Relaxed structures: LuScTa2O8

In LuScTa2O8, every Sc atom was replaced by Y or La. Each began in the structure of LuScTa2O8, and the atoms and the lattice relaxed within its symmetry.

LuYTa2O8 (P2), held on the lattice of LuScTa2O8, relaxed in PBE (VASP):
{"group": "P2", "cell": {"a": 4.937, "b": 5.791, "c": 5.216, "beta": 92.23}, "sites": [["Lu", "1d", 0.5, 0.2994, 0.5], ["O", "2e", 0.2185, 0.9159, 0.2124], ["O", "2e", 0.2262, 0.0849, 0.7132], ["O", "2e", 0.2535, 0.3915, 0.1509], ["O", "2e", 0.2537, 0.6057, 0.6458], ["Ta", "1a", 0, 0.1832, 0], ["Ta", "1b", 0, 0.817, 0.5], ["Y", "1c", 0.5, 0.7045, 0]]}
